Computed properties of WMo3S2Te6 (Imm2)

The starting structure is that of MoTe2 (P6_3/mmc), with 1/4 of the Te replaced by S and 1/4 of the Mo replaced by W in one ordered arrangement.

The geometry is from rev-vdW-DF2 (VASP, 450 eV cutoff) under symmetry constraints. Single-point runs followed with r2SCAN+rVV10 (VASP).

Computing times, on virtual CPUs of a shared server
Method | k-points | One run
rev-vdW-DF2 (VASP) | 7×7×7 | 4.2 min on 16 CPUs
r2SCAN+rVV10 (VASP) | 7×7×7 | 16 min on 8 CPUs
One run is the wall time to compute the 12-atom cell from scratch, at fixed geometry with those k-points, plus any analysis of its bands, orbitals and charges, which differs between methods.

Spin-orbit coupling is left out of the properties listed below, though the crystal holds Te and W. The formation energy's elemental references include the S8 molecule.

The crystal is orthorhombic (Imm2). Its primitive cell in extended XYZ format, in Å:
12
Lattice="3.4358 0 0 0 5.9531 0 -1.7179 2.9765 13.8445" pbc="T T T"
S 0 7.915 12.316
S 1.718 4.939 1.529
Mo 1.718 4.967 6.933
Mo 1.718 0.871 0
Mo 0 1.991 6.912
Te 1.718 4.969 12.04
Te 0 3.986 5.068
Te 0 3.963 8.775
Te 0 1.993 1.805
Te 1.718 6.94 5.07
Te 1.718 6.963 8.777
W 0 4.08 0

Property | Method and value
Band gap (eV) | rev-vdW-DF2 gives 0.48, r2SCAN+rVV10 gives 0.56
Formation energy (eV/atom) | rev-vdW-DF2 gives −0.389
Volume per atom (Å³) | rev-vdW-DF2 gives 23.60
Harmonic-mean electron mass (m_e) | rev-vdW-DF2 gives 0.499

In rev-vdW-DF2 the gap is indirect; the valence edge is mainly Mo d and W d; the conduction edge is mainly Mo d and W d.